Relaxed structures from a DFT study of interstitial Si in SnO2 (P42/mnm)

They can include metastable forms and reference structures, such as a clean host or a free molecule. Learned potentials proposed many of the starting structures, and made any amorphous part.

A periodic cell (O48SiSn24, charge +2), relaxed in r2SCAN:
73
Lattice="9.5187 0 0 0 9.5187 0 0 0 9.6027" pbc="T T T"
O 1.445 1.426 0.001
Si 9.517 2.374 0.001
O 8.814 1.224 1.287
O 0.697 3.529 1.283
O 3.877 0.936 1.604
Sn 6.998 2.338 1.638
Sn 2.516 2.409 1.638
O 5.637 3.812 1.599
O 3.898 5.717 1.591
Sn 2.446 7.123 1.63
Sn 7.066 7.142 1.627
O 5.616 8.549 1.588
O 8.589 5.739 1.667
O 0.926 8.531 1.666
O 1.489 6.07 3.141
O 8.023 8.198 3.139
Sn 0.045 0.038 3.213
O 6.254 1.339 3.212
O 1.49 1.474 3.166
O 8.021 3.275 3.164
O 3.259 3.408 3.213
Sn 9.467 4.711 3.212
Sn 4.784 4.796 3.221
O 6.259 6.206 3.234
O 3.252 8.064 3.235
Sn 4.729 9.471 3.221
O 3.851 0.967 4.799
O 8.658 0.988 4.797
Sn 2.386 2.397 4.8
Sn 7.126 2.352 4.796
O 0.855 3.761 4.793
O 5.661 3.782 4.795
O 3.854 5.711 4.798
O 8.625 5.734 4.794
Sn 2.321 7.057 4.796
Sn 7.192 7.21 4.794
O 0.887 8.534 4.792
O 5.658 8.556 4.796
Sn 0.046 0.034 6.375
O 6.254 1.341 6.383
O 1.486 1.475 6.431
O 8.026 3.274 6.428
O 3.257 3.409 6.384
Sn 9.464 4.716 6.372
Sn 4.782 4.795 6.373
O 1.488 6.07 6.45
O 6.26 6.201 6.354
O 3.252 8.064 6.355
O 8.024 8.194 6.45
Sn 4.727 9.475 6.373
O 8.584 5.737 7.923
O 0.925 8.53 7.922
O 3.87 0.937 7.995
Sn 7.001 2.339 7.956
Sn 2.509 2.412 7.958
O 5.64 3.812 7.99
O 3.897 5.718 8.004
Sn 2.447 7.125 7.96
Sn 7.062 7.143 7.959
O 5.612 8.55 8
O 8.815 1.222 8.322
O 0.696 3.525 8.318
O 6.211 1.413 9.599
O 3.302 3.337 9.598
O 8.068 3.322 9.601
Sn 4.778 4.781 9.596
Sn 9.43 5.095 9.596
O 6.286 6.147 9.596
O 1.497 6.264 9.596
O 8.012 8.007 9.594
O 3.226 8.119 9.598
Sn 0.081 9.173 9.596
Sn 4.735 9.485 9.598

A periodic cell (O48SiSn24, charge +4), relaxed in r2SCAN:
73
Lattice="9.5187 0 0 0 9.5187 0 0 0 9.6027" pbc="T T T"
Si 2.39 0.003 0.004
Sn 9.196 0.082 0.002
O 1.452 1.449 0
O 6.296 1.488 0
O 8.126 3.235 0.001
O 3.34 3.31 0
Sn 9.501 4.742 0
Sn 4.798 4.783 0
O 1.44 6.216 0
O 6.174 6.288 0
O 7.991 8.046 0
O 3.549 0.704 1.29
O 1.229 8.821 1.288
Sn 2.418 2.52 1.641
Sn 7.141 2.453 1.636
O 0.942 3.876 1.607
O 5.72 3.892 1.595
O 8.579 5.634 1.594
O 3.837 5.65 1.606
Sn 2.358 7.003 1.64
Sn 7.158 7.073 1.635
O 8.563 0.934 1.669
O 5.731 8.591 1.667
O 6.091 1.482 3.146
O 8.208 8.043 3.146
Sn 0.045 0.062 3.224
O 1.495 1.487 3.169
O 3.416 3.259 3.213
O 8.07 3.259 3.24
Sn 9.486 4.736 3.225
Sn 4.809 4.791 3.225
O 1.362 6.265 3.214
O 6.23 6.266 3.239
O 3.282 8.039 3.167
Sn 4.73 9.466 3.221
O 3.785 0.857 4.801
O 8.553 0.903 4.804
Sn 7.068 2.332 4.802
Sn 2.412 2.392 4.801
O 0.975 3.853 4.801
O 5.715 3.858 4.801
O 3.804 5.673 4.802
O 8.584 5.668 4.802
Sn 2.366 7.136 4.801
Sn 7.231 7.194 4.802
O 5.744 8.621 4.801
O 0.992 8.669 4.801
Sn 0.048 0.059 6.382
O 1.496 1.487 6.434
O 3.416 3.259 6.389
O 8.068 3.26 6.364
Sn 9.487 4.735 6.378
Sn 4.81 4.79 6.378
O 1.363 6.266 6.388
O 6.23 6.265 6.364
O 3.281 8.04 6.435
Sn 4.732 9.466 6.379
O 6.09 1.483 6.457
O 8.209 8.042 6.457
O 8.564 0.933 7.936
O 5.732 8.59 7.933
Sn 2.42 2.52 7.963
Sn 7.142 2.453 7.968
O 0.942 3.874 7.996
O 5.721 3.892 8.008
O 8.579 5.633 8.009
O 3.838 5.651 7.996
Sn 2.359 7.004 7.962
Sn 7.159 7.072 7.967
O 3.552 0.705 8.312
O 1.228 8.823 8.312
O 3.328 8.076 9.601
Sn 5.103 9.443 9.601

A periodic cell (O48SiSn24), relaxed in r2SCAN:
73
Lattice="9.5187 0 0 0 9.5187 0 0 0 9.6027" pbc="T T T"
O 3.258 3.336 0.015
O 1.454 6.261 0.031
O 7.94 8.021 0.004
O 3.143 8.36 0.093
Si 2.398 0.293 0.844
O 3.935 0.711 1.435
O 1.181 8.816 1.535
O 8.664 0.957 1.56
Sn 7.177 2.422 1.603
O 5.689 3.815 1.593
O 3.884 5.664 1.616
O 8.574 5.673 1.607
Sn 7.101 7.026 1.61
O 5.728 8.502 1.607
O 0.936 4.061 1.662
Sn 2.387 6.967 1.676
Sn 2.186 2.546 1.774
O 6.211 1.436 3.146
O 8.114 8.036 3.136
Sn 9.459 0.053 3.245
O 8.071 3.296 3.224
Sn 4.789 4.722 3.228
O 6.23 6.175 3.24
O 3.294 8.075 3.173
Sn 4.819 9.459 3.206
O 3.308 3.311 3.263
Sn 9.452 4.807 3.279
O 1.372 6.282 3.256
O 1.251 1.555 3.466
O 3.841 0.923 4.75
O 8.47 0.859 4.837
Sn 7.1 2.368 4.802
O 5.662 3.813 4.823
O 0.971 3.888 4.817
O 3.83 5.721 4.782
Sn 2.382 7.174 4.83
Sn 7.172 7.162 4.796
O 0.908 8.591 4.778
O 5.686 8.569 4.807
Sn 2.386 2.383 4.872
O 8.59 5.701 4.868
Sn 4.745 0.033 6.379
O 1.505 1.422 6.45
O 6.187 1.478 6.407
O 3.329 3.337 6.416
O 8.08 3.319 6.366
Sn 0.051 4.725 6.421
Sn 4.733 4.816 6.399
O 1.494 6.179 6.407
O 6.226 6.173 6.357
O 3.245 8.145 6.439
O 8.046 8.062 6.399
Sn 0.011 9.506 6.378
O 8.545 0.968 7.908
Sn 7.15 7.034 7.948
O 5.689 8.468 7.892
Sn 2.481 2.395 8
Sn 7.146 2.457 7.957
O 5.662 3.846 7.987
O 8.625 5.656 7.998
O 3.837 5.776 8.045
Sn 2.32 7.165 7.996
O 0.688 8.386 7.972
O 3.993 0.961 8.059
O 0.944 3.776 8.055
O 1.569 0.925 9.145
Sn 5.095 9.429 9.514
Sn 9.256 9.486 9.473
O 6.374 1.433 9.588
O 8.105 3.314 9.597
Sn 4.742 4.72 9.592
Sn 0 4.786 9.601
O 6.194 6.164 9.577

A periodic cell (O48SiSn24, charge +1, atomic moments summing to 0.9 μB), relaxed in r2SCAN:
73
Lattice="9.5187 0 0 0 9.5187 0 0 0 9.6027" pbc="T T T"
O 8.062 3.328 0.001
Sn 9.426 5.095 0.003
O 1.513 6.244 0.002
O 8.82 1.224 1.29
O 0.7 3.515 1.262
O 3.881 0.942 1.604
Sn 6.995 2.337 1.64
Sn 2.512 2.414 1.64
O 5.627 3.81 1.602
O 3.908 5.729 1.59
Sn 2.446 7.125 1.635
Sn 7.067 7.146 1.625
O 5.604 8.54 1.587
O 8.588 5.761 1.671
O 0.917 8.517 1.667
O 1.511 6.075 3.148
O 8.009 8.209 3.132
Sn 0.041 0.043 3.203
O 6.245 1.335 3.218
O 1.509 1.458 3.173
O 7.994 3.289 3.168
O 3.257 3.413 3.22
Sn 9.48 4.705 3.22
Sn 4.78 4.799 3.222
O 6.26 6.2 3.23
O 3.253 8.079 3.232
Sn 4.73 9.473 3.22
O 3.86 0.97 4.798
O 8.654 1.004 4.767
Sn 2.389 2.392 4.8
Sn 7.123 2.356 4.792
O 0.858 3.745 4.823
O 5.652 3.779 4.795
O 3.864 5.724 4.8
O 8.64 5.736 4.806
Sn 2.316 7.067 4.799
Sn 7.196 7.201 4.791
O 0.871 8.532 4.784
O 5.647 8.543 4.793
Sn 0.031 0.043 6.371
O 6.256 1.337 6.375
O 1.516 1.462 6.426
O 8.005 3.29 6.419
O 3.266 3.414 6.376
Sn 9.47 4.708 6.387
Sn 4.782 4.795 6.373
O 6.259 6.187 6.357
O 3.251 8.069 6.361
O 8 8.19 6.443
Sn 4.732 9.471 6.371
O 1.502 6.059 6.458
O 8.594 5.749 7.924
O 0.925 8.507 7.92
O 3.883 0.939 7.992
Sn 7.003 2.337 7.955
Sn 2.515 2.413 7.955
O 5.633 3.807 7.989
O 3.908 5.727 8.005
Sn 2.446 7.121 7.966
Sn 7.063 7.14 7.955
O 5.603 8.537 8.002
O 8.812 1.236 8.339
O 0.692 3.524 8.31
O 1.45 1.422 9.597
O 6.205 1.404 9.599
Si 9.515 2.375 9.601
O 3.307 3.345 9.597
Sn 4.78 4.781 9.598
O 6.291 6.142 9.594
O 7.997 8.023 9.588
O 3.221 8.125 9.601
Sn 0.085 9.172 9.588
Sn 4.732 9.486 9.597

A periodic cell (O48SiSn24, charge +3, atomic moments summing to 0.9 μB), relaxed in r2SCAN:
73
Lattice="9.5187 0 0 0 9.5187 0 0 0 9.6027" pbc="T T T"
Si 2.389 0.004 0.003
Sn 9.192 0.085 0.002
O 1.447 1.45 0
O 6.291 1.494 0
O 8.128 3.237 0
O 3.343 3.31 0.001
Sn 9.501 4.742 0
Sn 4.797 4.783 0
O 1.435 6.216 0
O 6.17 6.288 0
O 8.002 8.036 0
O 3.331 8.076 -0.001
O 3.545 0.704 1.289
O 1.232 8.821 1.284
Sn 2.421 2.52 1.641
Sn 7.141 2.453 1.636
O 0.946 3.877 1.605
O 5.725 3.896 1.594
O 3.833 5.648 1.607
O 8.574 5.63 1.595
Sn 2.356 7.005 1.641
Sn 7.158 7.073 1.636
O 8.556 0.935 1.672
O 5.739 8.589 1.669
O 6.089 1.487 3.146
O 8.209 8.038 3.147
Sn 0.048 0.058 3.223
O 1.493 1.49 3.169
O 3.419 3.262 3.214
O 8.073 3.26 3.24
Sn 9.487 4.736 3.225
Sn 4.809 4.789 3.225
O 1.36 6.262 3.216
O 6.225 6.264 3.24
O 3.284 8.035 3.168
Sn 4.728 9.47 3.22
O 3.782 0.86 4.801
O 8.553 0.899 4.805
Sn 7.071 2.328 4.802
Sn 2.412 2.392 4.801
O 0.978 3.855 4.8
O 5.72 3.858 4.801
O 3.801 5.671 4.803
O 8.579 5.667 4.802
Sn 2.368 7.134 4.801
Sn 7.229 7.196 4.802
O 5.745 8.625 4.8
O 0.997 8.666 4.801
Sn 0.051 0.055 6.384
O 1.494 1.491 6.434
O 3.419 3.263 6.388
O 8.073 3.261 6.362
Sn 9.487 4.736 6.378
Sn 4.809 4.789 6.378
O 1.36 6.262 6.388
O 6.226 6.264 6.363
O 3.284 8.036 6.435
Sn 4.73 9.469 6.38
O 6.09 1.488 6.456
O 8.21 8.037 6.457
O 8.557 0.935 7.934
O 5.74 8.59 7.931
Sn 2.421 2.52 7.962
Sn 7.142 2.454 7.967
O 0.945 3.877 7.995
O 5.725 3.896 8.007
O 3.833 5.649 7.998
O 8.574 5.63 8.009
Sn 2.356 7.006 7.962
Sn 7.159 7.073 7.968
O 3.547 0.705 8.317
O 1.232 8.822 8.312
Sn 5.106 9.441 9.601

A periodic cell (O96SiSn48, charge +2), relaxed in r2SCAN:
145
Lattice="-9.5187 -9.5187 0 9.5187 -9.5187 0 0 -9.5187 9.6027" pbc="T T T"
Si 0 -16.659 0.003
O -1.433 -15.701 0.002
O 3.304 -15.732 0.002
Sn -4.766 -14.264 -0.001
O -3.249 -12.867 -0.001
O -1.409 -11.045 0
O 3.302 -10.961 0
O 7.969 -10.964 0
O -6.269 -10.932 0
Sn -4.753 -9.534 0
Sn 0.018 -9.53 -0.001
Sn 4.735 -9.52 -0.001
O -8.086 -8.098 0.002
O -3.314 -8.08 0
O -1.478 -6.198 0.001
Sn -4.736 -4.76 0
Sn -0.017 -4.75 -0.001
O -3.302 -3.318 -0.001
Sn 0.07 -0.35 0
O -0.707 -17.805 1.285
O 0.707 -15.513 1.286
Sn -2.511 -16.678 1.65
O -3.843 -15.187 1.601
O 3.856 -13.351 1.598
O -5.652 -13.337 1.597
Sn -7.104 -11.93 1.617
Sn -2.415 -11.868 1.618
Sn 2.425 -11.879 1.616
Sn 7.093 -11.92 1.616
O -3.867 -10.461 1.598
O 0.926 -10.48 1.598
O 5.662 -10.448 1.598
O -5.677 -8.612 1.601
O -0.924 -8.606 1.583
O 3.86 -8.566 1.608
Sn -2.38 -7.152 1.59
Sn 2.38 -7.128 1.59
O -3.861 -5.714 1.61
O 0.923 -5.674 1.584
O -0.927 -3.799 1.597
Sn 2.51 -16.639 1.65
O -0.933 -13.331 1.675
O -8.586 -10.467 1.676
O -1.476 -20.39 3.149
O 1.475 -12.929 3.148
O -3.262 -17.66 3.228
O 1.47 -17.555 3.184
O -1.471 -15.761 3.185
O -6.218 -15.708 3.188
O 3.262 -15.658 3.229
Sn -4.759 -14.259 3.217
Sn -0.048 -14.302 3.25
Sn 4.784 -14.264 3.207
O -8.054 -12.854 3.199
O -3.288 -12.824 3.216
O 6.231 -12.819 3.223
O -6.23 -10.973 3.217
O 3.287 -10.981 3.224
O -1.465 -10.944 3.2
Sn -4.761 -9.539 3.218
Sn 0.009 -9.516 3.176
Sn 4.734 -9.535 3.207
O -3.301 -8.09 3.189
O 1.464 -8.071 3.183
O -1.465 -6.21 3.185
Sn -0.01 -4.763 3.176
Sn 0.047 -19.016 3.25
O -0.918 -22.844 4.773
Sn -2.359 -21.378 4.794
O 0.916 -19.991 4.827
O -5.681 -18.092 4.805
O -0.89 -18.082 4.805
O 3.839 -18.093 4.796
Sn -2.382 -16.666 4.834
Sn 2.38 -16.651 4.833
O -3.841 -15.224 4.798
O 0.889 -15.236 4.805
O 5.681 -15.225 4.806
O -5.676 -13.344 4.808
O -0.917 -13.326 4.826
O 3.844 -13.346 4.793
Sn -7.161 -11.937 4.807
Sn -2.358 -11.86 4.808
Sn 2.358 -11.94 4.794
O -3.844 -10.453 4.81
O 0.917 -10.474 4.774
O 5.674 -10.454 4.794
O -0.889 -8.564 4.796
Sn -2.38 -7.149 4.769
Sn 2.38 -7.131 4.769
O 0.888 -5.716 4.796
Sn -0.049 -23.817 6.349
O -1.465 -20.464 6.403
O 3.287 -20.497 6.378
Sn -4.762 -19.057 6.385
Sn 4.735 -19.052 6.395
Sn 0.009 -19.035 6.425
O 6.258 -17.66 6.374
O -3.302 -17.609 6.414
O 1.465 -17.589 6.417
O 8.05 -15.764 6.419
O -6.26 -15.656 6.375
O -1.466 -15.727 6.419
O 3.302 -15.709 6.413
Sn -4.736 -14.263 6.395
Sn -0.01 -14.283 6.425
Sn 4.762 -14.261 6.385
O 1.464 -12.854 6.401
O -3.287 -12.818 6.378
O 6.23 -12.825 6.385
O 3.287 -10.974 6.385
Sn 0.049 -9.5 6.35
O 1.468 -8.036 6.418
O 1.475 -22.445 6.452
O -1.475 -10.871 6.454
O -0.934 -22.851 7.925
O 0.934 -10.467 7.927
O 3.855 -22.868 8.005
Sn -2.415 -21.387 7.984
Sn 2.426 -21.396 7.985
O -3.868 -19.98 8.005
O 0.926 -19.999 8.003
O 5.663 -19.967 8.004
O -5.678 -18.131 8.002
O -0.924 -18.124 8.018
O 3.86 -18.085 7.992
Sn -2.381 -16.671 8.013
Sn 7.011 -16.678 7.954
Sn -7.01 -16.639 7.954
Sn 2.38 -16.646 8.011
O -3.862 -15.233 7.994
O 0.923 -15.193 8.018
O 5.678 -15.186 8.002
O -0.927 -13.318 8.004
O 3.868 -13.338 8.003
Sn -2.425 -11.92 7.986
Sn 2.415 -11.931 7.984
O 0.707 -25.032 8.324
O 8.811 -17.803 8.322
Sn -0.071 -23.449 9.602
O 1.549 -22.353 9.601
O 1.477 -17.6 9.601
O 6.214 -17.585 9.601
O 3.313 -15.718 9.602
O 1.408 -12.753 9.601

A periodic cell (O96SiSn48, charge +4), relaxed in r2SCAN:
145
Lattice="-9.5187 -9.5187 0 9.5187 -9.5187 0 0 -9.5187 9.6027" pbc="T T T"
O 1.426 -17.607 0
O -1.412 -15.791 0
Sn -4.745 -14.287 0
Sn -0.015 -14.269 0
Sn 4.759 -14.254 0
O -3.349 -12.765 0
O 1.442 -12.833 0
O 6.206 -12.823 0
O 3.319 -10.998 0
O -6.187 -10.949 -0.001
O -1.54 -10.92 0
Sn -4.416 -9.581 -0.001
Si -7.14 -9.519 0.002
Sn -0.013 -9.498 0
Sn 4.77 -9.538 0
Sn 9.174 -9.456 0
O 6.295 -8.115 0
O -3.314 -7.972 0
O 1.438 -8.039 0
O -6.218 -6.22 0
O -1.448 -6.214 0
O 3.316 -6.205 0
Sn -0.002 -4.783 0
O 1.456 -3.298 0
O -1.448 -1.545 0
O -8.286 -10.225 1.282
O -5.992 -8.812 1.283
Sn -2.411 -16.623 1.617
Sn 2.394 -16.526 1.648
O -3.82 -15.17 1.598
O 0.905 -15.196 1.6
O -5.666 -13.36 1.6
O -0.941 -13.385 1.598
O 3.806 -13.382 1.61
Sn -7.155 -12.029 1.648
Sn -2.351 -11.933 1.617
Sn 2.365 -11.898 1.591
Sn 7.118 -11.944 1.616
O 0.907 -10.442 1.585
O 5.718 -10.446 1.599
O -0.961 -8.59 1.6
O 3.85 -8.595 1.585
Sn -2.36 -7.093 1.617
Sn 2.392 -7.139 1.591
O -3.837 -5.666 1.598
O 0.952 -5.655 1.61
O -0.924 -3.852 1.598
O -0.936 -18.107 1.67
O -3.826 -10.449 1.67
O -1.351 -20.509 3.148
O -3.41 -8.047 3.148
O -3.329 -17.575 3.2
O 1.484 -17.571 3.179
O -1.454 -15.753 3.214
O 3.378 -15.783 3.224
O -6.191 -15.738 3.191
Sn -4.742 -14.277 3.217
Sn -0.02 -14.278 3.217
Sn 4.773 -14.254 3.207
O -8.138 -12.773 3.224
O -3.306 -12.804 3.214
O 1.429 -12.817 3.191
O 6.225 -12.806 3.224
O -6.245 -10.985 3.179
O -1.433 -10.98 3.2
O 3.305 -10.983 3.187
Sn 0.002 -9.508 3.178
Sn 4.755 -9.53 3.177
O 1.452 -8.055 3.188
O -1.467 -6.231 3.225
Sn -0.015 -4.783 3.207
Sn 0.014 -18.983 3.254
Sn -4.777 -9.572 3.253
Sn -2.34 -21.397 4.795
Sn 2.37 -21.416 4.831
O -3.809 -19.957 4.775
O 0.952 -19.923 4.798
O 3.805 -18.152 4.799
O -0.953 -18.117 4.829
Sn -2.422 -16.677 4.808
Sn 2.387 -16.658 4.832
Sn 7.097 -16.677 4.795
O -8.575 -15.198 4.806
O -3.83 -15.193 4.81
O 0.944 -15.199 4.796
O 5.689 -15.193 4.793
O -5.705 -13.357 4.797
O -0.932 -13.362 4.81
O 3.814 -13.358 4.806
O 8.587 -13.362 4.793
Sn -2.34 -11.878 4.808
Sn 2.37 -11.898 4.771
O -3.809 -10.438 4.828
O 0.952 -10.405 4.804
O -0.953 -8.599 4.775
O 3.805 -8.633 4.804
Sn 2.387 -7.139 4.771
Sn -4.778 -19.09 6.35
Sn -0.02 -23.797 6.385
O 1.429 -22.336 6.411
O -1.433 -20.499 6.403
O 3.305 -20.501 6.415
Sn 0.002 -19.027 6.426
Sn 4.755 -19.048 6.426
O 1.452 -17.574 6.415
O 6.189 -17.575 6.403
O -6.141 -15.782 6.378
O 8.064 -15.752 6.388
O -1.467 -15.75 6.378
O 3.328 -15.739 6.411
Sn -4.746 -14.254 6.396
Sn -0.015 -14.302 6.395
Sn 4.777 -14.277 6.385
O -3.294 -12.806 6.379
O 1.38 -12.774 6.378
O 6.212 -12.804 6.388
O 3.273 -10.985 6.424
Sn 0.016 -9.466 6.35
O 1.483 -8.052 6.424
O -3.411 -17.565 6.455
O -1.351 -10.991 6.455
O -3.826 -19.968 7.932
O 8.583 -18.106 7.932
O 0.905 -24.715 8.002
O -0.941 -22.904 8.005
O 3.806 -22.901 7.993
Sn -2.351 -21.451 7.985
Sn 2.365 -21.417 8.012
O 0.907 -19.961 8.019
O 5.718 -19.965 8.004
O -0.961 -18.109 8.004
O 3.85 -18.114 8.018
Sn 2.392 -16.658 8.011
Sn -2.36 -16.611 7.986
Sn 7.108 -16.623 7.985
Sn -7.124 -16.527 7.955
O -3.837 -15.185 8.005
O 0.951 -15.174 7.993
O 5.699 -15.17 8.005
O -0.924 -13.37 8.005
O 3.853 -13.359 8.003
Sn 2.363 -12.029 7.955
Sn -2.401 -11.944 7.987
O -5.992 -18.331 8.319
O 1.23 -10.225 8.318

A periodic cell (O96SiSn48, charge +3, atomic moments summing to 0.9 μB), relaxed in r2SCAN:
145
Lattice="-9.5187 -9.5187 0 9.5187 -9.5187 0 0 -9.5187 9.6027" pbc="T T T"
O 1.425 -17.605 0
O -1.411 -15.793 0
Sn -4.744 -14.284 0
Sn -0.016 -14.272 0
Sn 4.76 -14.255 0
O -3.349 -12.762 0
O 1.442 -12.833 0
O 6.203 -12.822 0
O -6.186 -10.951 0
O 3.322 -10.997 0
O -1.533 -10.927 0.001
Sn -4.417 -9.587 -0.001
Si -7.139 -9.519 0.001
Sn -0.015 -9.499 0
Sn 4.773 -9.537 0
Sn 9.175 -9.45 0
O 6.29 -8.109 -0.001
O -3.312 -7.975 0
O 1.436 -8.039 0
O -6.212 -6.217 0
O -1.444 -6.215 0
O 3.317 -6.205 0
Sn -0.002 -4.782 0
O 1.451 -3.301 0
O -1.449 -1.543 0
O -8.286 -10.224 1.282
O -5.991 -8.813 1.284
Sn -2.41 -16.621 1.619
Sn 2.398 -16.527 1.647
O -3.819 -15.169 1.598
O 0.907 -15.193 1.601
O -5.668 -13.362 1.6
O -0.942 -13.386 1.597
O 3.806 -13.38 1.609
Sn -7.159 -12.028 1.646
Sn -2.351 -11.934 1.619
Sn 2.368 -11.896 1.592
Sn 7.119 -11.945 1.615
O 0.91 -10.443 1.582
O 5.721 -10.446 1.6
O -0.963 -8.591 1.602
O 3.847 -8.594 1.581
Sn -2.361 -7.092 1.615
Sn 2.391 -7.141 1.592
O -3.832 -5.663 1.599
O 0.952 -5.658 1.609
O -0.928 -3.856 1.599
O -0.943 -18.105 1.674
O -3.818 -10.45 1.674
O -1.35 -20.512 3.148
O -3.411 -8.043 3.148
O -3.332 -17.574 3.201
O 1.483 -17.567 3.181
O 3.38 -15.782 3.228
O -6.19 -15.737 3.189
O -1.454 -15.749 3.218
Sn -4.742 -14.277 3.217
Sn -0.019 -14.278 3.217
Sn 4.772 -14.255 3.206
O -8.14 -12.774 3.227
O -3.306 -12.806 3.217
O 1.429 -12.819 3.189
O 6.223 -12.807 3.224
O -6.244 -10.99 3.182
O -1.428 -10.982 3.201
O 3.309 -10.983 3.186
Sn 0.005 -9.51 3.175
Sn 4.754 -9.528 3.174
O 1.449 -8.055 3.186
O -1.464 -6.231 3.225
Sn -0.013 -4.782 3.207
Sn 0.02 -18.986 3.251
Sn -4.783 -9.569 3.25
Sn -2.34 -21.396 4.795
Sn 2.37 -21.416 4.834
O -3.808 -19.955 4.774
O 0.955 -19.923 4.803
O 3.802 -18.153 4.802
O -0.953 -18.12 4.83
Sn -2.42 -16.678 4.808
Sn 2.388 -16.659 4.834
Sn 7.099 -16.679 4.795
O -8.574 -15.199 4.806
O -3.828 -15.193 4.81
O 0.944 -15.199 4.797
O 5.691 -15.194 4.793
O -5.705 -13.357 4.797
O -0.933 -13.362 4.81
O 3.814 -13.358 4.805
O 8.586 -13.363 4.793
Sn -2.34 -11.877 4.807
Sn 2.371 -11.898 4.768
O -3.808 -10.435 4.829
O 0.956 -10.404 4.801
O -0.953 -8.602 4.774
O 3.803 -8.634 4.799
Sn 2.388 -7.14 4.769
Sn -0.019 -23.797 6.386
O 1.43 -22.338 6.414
O -1.429 -20.501 6.402
O 3.309 -20.502 6.417
Sn -4.782 -19.088 6.352
Sn 0.004 -19.029 6.428
Sn 4.753 -19.046 6.428
O 1.449 -17.573 6.417
O 6.186 -17.574 6.401
O -6.139 -15.781 6.376
O -1.464 -15.749 6.378
O 3.329 -15.738 6.413
O 8.065 -15.75 6.385
Sn -4.747 -14.255 6.396
Sn -0.013 -14.301 6.396
Sn 4.777 -14.278 6.386
O -3.296 -12.806 6.378
O 1.379 -12.775 6.374
O 6.213 -12.807 6.385
O 3.275 -10.99 6.421
Sn 0.022 -9.468 6.353
O 1.483 -8.047 6.42
O -3.411 -17.562 6.455
O -1.349 -10.994 6.455
O -3.818 -19.97 7.928
O 8.576 -18.105 7.928
O 0.908 -24.712 8.002
O -0.942 -22.905 8.005
O 3.806 -22.898 7.993
Sn -2.351 -21.453 7.984
Sn 2.367 -21.415 8.011
O 0.91 -19.962 8.022
O 5.721 -19.965 8.002
O -0.963 -18.109 8.002
O 3.847 -18.113 8.02
Sn 2.391 -16.66 8.01
Sn -2.361 -16.61 7.988
Sn 7.109 -16.622 7.983
Sn -7.121 -16.528 7.956
O -3.833 -15.181 8.004
O 0.952 -15.176 7.994
O 5.7 -15.17 8.005
O -0.928 -13.374 8.003
O 3.85 -13.363 8.002
Sn 2.36 -12.028 7.956
Sn -2.399 -11.945 7.988
O -5.993 -18.332 8.319
O 1.23 -10.225 8.317

A periodic cell (O48SiSn24, charge +4), relaxed in r2SCAN:
73
Lattice="9.5187 0 0 0 9.5187 0 0 0 9.6027" pbc="T T T"
O 3.31 3.289 0.01
O 1.451 6.227 0.01
O 1.568 1.251 0.088
O 3.192 8.266 0.088
Si 2.38 -0.001 0.803
O 3.633 0.812 1.512
O 1.127 8.705 1.513
O 8.609 0.93 1.589
Sn 7.141 2.423 1.613
O 5.676 3.828 1.599
O 0.903 3.935 1.608
O 3.856 5.582 1.608
O 8.602 5.689 1.599
Sn 7.137 7.095 1.614
O 5.669 8.586 1.589
Sn 2.417 2.689 1.697
Sn 2.343 6.83 1.697
O 1.495 1.482 3.111
O 3.266 8.034 3.112
Sn 9.487 0.079 3.236
O 6.159 1.44 3.154
O 8.042 3.268 3.215
Sn 9.429 4.748 3.248
Sn 4.849 4.769 3.248
O 6.236 6.249 3.215
O 8.12 8.077 3.154
Sn 4.792 9.437 3.237
O 3.389 3.319 3.288
O 1.371 6.199 3.288
O 3.803 0.866 4.761
O 8.586 0.95 4.82
Sn 2.38 2.346 4.817
Sn 7.085 2.352 4.809
O 0.92 3.784 4.781
O 5.693 3.842 4.832
O 3.839 5.732 4.782
O 8.585 5.675 4.832
Sn 2.38 7.171 4.817
Sn 7.194 7.165 4.809
O 5.693 8.568 4.821
O 0.957 8.651 4.761
Sn 4.728 -0.001 6.386
O 1.513 1.421 6.442
O 6.168 1.456 6.418
O 3.328 3.314 6.381
O 8.054 3.314 6.367
Sn 0.027 4.704 6.39
Sn 4.733 4.813 6.391
O 1.432 6.202 6.382
O 6.224 6.202 6.367
O 3.246 8.097 6.442
O 8.111 8.061 6.418
Sn 0.032 9.517 6.386
O 8.581 1.01 7.915
Sn 7.128 2.467 7.949
Sn 7.15 7.049 7.948
O 5.698 8.507 7.914
Sn 2.459 2.412 7.965
O 0.938 3.777 8.046
O 5.646 3.851 7.984
O 3.822 5.74 8.046
O 8.632 5.665 7.983
Sn 2.301 7.106 7.966
O 3.864 0.887 8.09
O 0.895 8.63 8.09
Sn 9.209 0.037 9.505
Sn 5.069 9.48 9.504
O 6.317 1.474 9.591
O 8.066 3.298 9.598
Sn 4.804 4.756 9.584
Sn 9.474 4.761 9.584
O 6.212 6.219 9.599
O 7.961 8.043 9.59
